Relaxed structures: C8H6BrN

In C8H6BrN, every Br atom was replaced by Cl or I. Each began in the structure of C8H6BrN, and the atoms and the lattice relaxed within its symmetry.

C8H6BrN (P-1), relaxed in HSE06+D3 (VASP):
{"group": "P-1", "cell": {"a": 7.385, "b": 7.857, "c": 8.009, "alpha": 106.15, "beta": 116.65, "gamma": 97.34}, "sites": [["Br", "2i", 0.3879, 0.8993, 0.6623], ["C", "2i", 0.1134, 0.2605, 0.043], ["C", "2i", 0.1584, 0.2555, 0.3714], ["C", "2i", 0.1729, 0.357, 0.2576], ["C", "2i", 0.2128, 0.3435, 0.5691], ["C", "2i", 0.2425, 0.5499, 0.347], ["C", "2i", 0.2818, 0.537, 0.6587], ["C", "2i", 0.2951, 0.6391, 0.5448], ["C", "2i", 0.3375, 0.6249, 0.8628], ["H", "2i", 0.0565, 0.8117, 0.0491], ["H", "2i", 0.1059, 0.1055, 0.3048], ["H", "2i", 0.1496, 0.3584, 0.9814], ["H", "2i", 0.198, 0.1576, 0.0304], ["H", "2i", 0.2043, 0.2643, 0.6577], ["H", "2i", 0.2592, 0.6305, 0.2622], ["N", "2i", 0.3817, 0.6918, 0.0293]]}

C8H6BrN (P-1), relaxed in rVV10 (our DFT code):
{"group": "P-1", "cell": {"a": 7.19, "b": 7.717, "c": 7.942, "alpha": 67.47, "beta": 63.23, "gamma": 83.2}, "sites": [["Br", "2i", 0.2751, 0.9099, 0.3315], ["C", "2i", 0.074, 0.7434, 0.0379], ["C", "2i", 0.0831, 0.3543, 0.7451], ["C", "2i", 0.1028, 0.5515, 0.6541], ["C", "2i", 0.2133, 0.2493, 0.6305], ["C", "2i", 0.2499, 0.6409, 0.4541], ["C", "2i", 0.359, 0.3377, 0.4305], ["C", "2i", 0.3795, 0.5358, 0.3388], ["C", "2i", 0.471, 0.3755, 0.8667], ["H", "2i", 0.0002, 0.3654, 0.2606], ["H", "2i", 0.0072, 0.1828, 0.0563], ["H", "2i", 0.173, 0.6429, 0.9752], ["H", "2i", 0.1746, 0.8485, 0.0264], ["H", "2i", 0.199, 0.0963, 0.6984], ["H", "2i", 0.4574, 0.2558, 0.3416], ["N", "2i", 0.3475, 0.3075, 0.0356]]}

C8H6BrN (P-1), relaxed in r2SCAN+D3(BJ) (our DFT code):
{"group": "P-1", "cell": {"a": 7.196, "b": 7.771, "c": 7.942, "alpha": 67.39, "beta": 63.5, "gamma": 83.38}, "sites": [["Br", "2i", 0.2761, 0.9043, 0.3338], ["C", "2i", 0.0715, 0.7397, 0.0423], ["C", "2i", 0.0839, 0.357, 0.7426], ["C", "2i", 0.1038, 0.5518, 0.6522], ["C", "2i", 0.2127, 0.2534, 0.6294], ["C", "2i", 0.2498, 0.6404, 0.4539], ["C", "2i", 0.3569, 0.341, 0.4311], ["C", "2i", 0.3777, 0.5366, 0.3399], ["C", "2i", 0.4738, 0.376, 0.864], ["H", "2i", 0.0022, 0.6336, 0.7366], ["H", "2i", 0.0093, 0.1875, 0.0511], ["H", "2i", 0.1693, 0.6407, 0.9806], ["H", "2i", 0.1709, 0.8437, 0.0311], ["H", "2i", 0.1983, 0.1024, 0.6974], ["H", "2i", 0.4544, 0.2607, 0.3429], ["N", "2i", 0.3513, 0.3098, 0.0312]]}

C8H6ClN (P-1), relaxed in HSE06+D3 (VASP):
{"group": "P-1", "cell": {"a": 7.348, "b": 7.519, "c": 7.976, "alpha": 106.55, "beta": 116.08, "gamma": 93.75}, "sites": [["C", "2i", 0.1347, 0.2548, 0.0525], ["C", "2i", 0.1747, 0.2514, 0.381], ["C", "2i", 0.1858, 0.3545, 0.264], ["C", "2i", 0.221, 0.3427, 0.5757], ["C", "2i", 0.2439, 0.5522, 0.347], ["C", "2i", 0.2789, 0.541, 0.6591], ["C", "2i", 0.2892, 0.6448, 0.5421], ["C", "2i", 0.3275, 0.6335, 0.8602], ["Cl", "2i", 0.3619, 0.8877, 0.6424], ["H", "2i", 0.0324, 0.8059, 0.038], ["H", "2i", 0.1315, 0.0976, 0.3193], ["H", "2i", 0.1766, 0.3528, 0.9913], ["H", "2i", 0.2147, 0.2623, 0.6666], ["H", "2i", 0.2154, 0.1388, 0.0401], ["H", "2i", 0.2587, 0.6347, 0.2606], ["N", "2i", 0.3659, 0.7042, 0.0245]]}

C8H6ClN (P-1), relaxed in rVV10 (our DFT code):
{"group": "P-1", "cell": {"a": 7.16, "b": 7.36, "c": 7.95, "alpha": 69.8, "beta": 63.37, "gamma": 84.26}, "sites": [["C", "2i", 0.0762, 0.7471, 0.0486], ["C", "2i", 0.0817, 0.3524, 0.7391], ["C", "2i", 0.0998, 0.5556, 0.655], ["C", "2i", 0.214, 0.2435, 0.6218], ["C", "2i", 0.2469, 0.6472, 0.4589], ["C", "2i", 0.3599, 0.3341, 0.4258], ["C", "2i", 0.3786, 0.5382, 0.3409], ["C", "2i", 0.4724, 0.3694, 0.8605], ["Cl", "2i", 0.267, 0.8994, 0.3554], ["H", "2i", 0.0047, 0.3578, 0.2583], ["H", "2i", 0.0053, 0.1823, 0.0439], ["H", "2i", 0.1733, 0.86, 0.0398], ["H", "2i", 0.179, 0.6433, 0.985], ["H", "2i", 0.2006, 0.0856, 0.6843], ["H", "2i", 0.4595, 0.2492, 0.3347], ["N", "2i", 0.3493, 0.2978, 0.0261]]}

C8H6ClN (P-1), relaxed in r2SCAN+D3(BJ) (our DFT code):
{"group": "P-1", "cell": {"a": 7.155, "b": 7.432, "c": 7.962, "alpha": 70.46, "beta": 63.43, "gamma": 86.35}, "sites": [["C", "2i", 0.0779, 0.355, 0.7355], ["C", "2i", 0.0824, 0.7447, 0.0536], ["C", "2i", 0.1022, 0.5548, 0.6527], ["C", "2i", 0.2066, 0.2493, 0.619], ["C", "2i", 0.2519, 0.6465, 0.4579], ["C", "2i", 0.3551, 0.34, 0.4245], ["C", "2i", 0.3799, 0.5407, 0.3405], ["C", "2i", 0.4686, 0.3675, 0.8598], ["Cl", "2i", 0.2791, 0.8936, 0.3563], ["H", "2i", 0.0009, 0.639, 0.7388], ["H", "2i", 0.0029, 0.8077, 0.9612], ["H", "2i", 0.1771, 0.8606, 0.044], ["H", "2i", 0.1858, 0.6449, 0.9924], ["H", "2i", 0.1884, 0.0942, 0.6811], ["H", "2i", 0.4526, 0.2581, 0.3337], ["N", "2i", 0.344, 0.2971, 0.0242]]}

C8H6IN (P-1), relaxed in rVV10 (our DFT code):
{"group": "P-1", "cell": {"a": 7.248, "b": 7.87, "c": 8.211, "alpha": 66.6, "beta": 84.77, "gamma": 62.63}, "sites": [["C", "2i", 0.0693, 0.7648, 0.3523], ["C", "2i", 0.0927, 0.0121, 0.7457], ["C", "2i", 0.0954, 0.6707, 0.5399], ["C", "2i", 0.1979, 0.6472, 0.2575], ["C", "2i", 0.2471, 0.4648, 0.6311], ["C", "2i", 0.3471, 0.441, 0.3467], ["C", "2i", 0.3736, 0.3466, 0.5351], ["C", "2i", 0.4738, 0.8659, 0.3769], ["H", "2i", 0.0067, 0.2409, 0.3857], ["H", "2i", 0.0163, 0.9136, 0.8138], ["H", "2i", 0.1797, 0.7175, 0.1121], ["H", "2i", 0.1922, 0.9991, 0.8481], ["H", "2i", 0.193, 0.9493, 0.6542], ["H", "2i", 0.4437, 0.3497, 0.2725], ["I", "2i", 0.2837, 0.3283, 0.9145], ["N", "2i", 0.3489, 0.0409, 0.3092]]}

C8H6IN (P-1), relaxed in r2SCAN+D3(BJ) (our DFT code):
{"group": "P-1", "cell": {"a": 7.258, "b": 7.883, "c": 8.267, "alpha": 66.47, "beta": 84.84, "gamma": 63.11}, "sites": [["C", "2i", 0.0721, 0.7593, 0.3569], ["C", "2i", 0.0874, 0.0202, 0.7394], ["C", "2i", 0.0984, 0.6658, 0.5422], ["C", "2i", 0.1983, 0.6442, 0.2627], ["C", "2i", 0.2483, 0.4624, 0.6319], ["C", "2i", 0.3454, 0.4406, 0.3505], ["C", "2i", 0.3725, 0.3466, 0.5365], ["C", "2i", 0.4763, 0.8633, 0.3775], ["H", "2i", 0.0016, 0.2473, 0.3841], ["H", "2i", 0.011, 0.9231, 0.8078], ["H", "2i", 0.1798, 0.7145, 0.1191], ["H", "2i", 0.1848, 0.9587, 0.6485], ["H", "2i", 0.1867, 0.0077, 0.8396], ["H", "2i", 0.4406, 0.3507, 0.2773], ["I", "2i", 0.286, 0.3284, 0.9101], ["N", "2i", 0.3525, 0.0355, 0.3124]]}
